Relaxed structures: CsCl

Biaxial strain was applied to CsCl in the (001) plane. Positive strain is tensile. The atoms and the rest of the lattice relaxed, so that the only stress is the imposed one.

CsCl (Pm-3m), +0.5% biaxial strain in the (001) plane, relaxed in PBE (VASP):
{"group": "P4/mmm", "cell": {"a": 4.227, "c": 4.199}, "sites": [["Cl", "1d", 0.5, 0.5, 0.5], ["Cs", "1a", 0, 0, 0]]}

CsCl (Pm-3m), +1% biaxial strain in the (001) plane, relaxed in PBE (VASP):
{"group": "P4/mmm", "cell": {"a": 4.248, "c": 4.193}, "sites": [["Cl", "1d", 0.5, 0.5, 0.5], ["Cs", "1a", 0, 0, 0]]}

CsCl (Pm-3m), +1.5% biaxial strain in the (001) plane, relaxed in PBE (VASP):
{"group": "P4/mmm", "cell": {"a": 4.269, "c": 4.187}, "sites": [["Cl", "1d", 0.5, 0.5, 0.5], ["Cs", "1a", 0, 0, 0]]}

CsCl (Pm-3m), +1.5% biaxial strain in the (001) plane, other dimensions held, relaxed in PBE (VASP):
{"group": "P4/mmm", "cell": {"a": 4.269, "c": 4.206}, "sites": [["Cl", "1d", 0.5, 0.5, 0.5], ["Cs", "1a", 0, 0, 0]]}
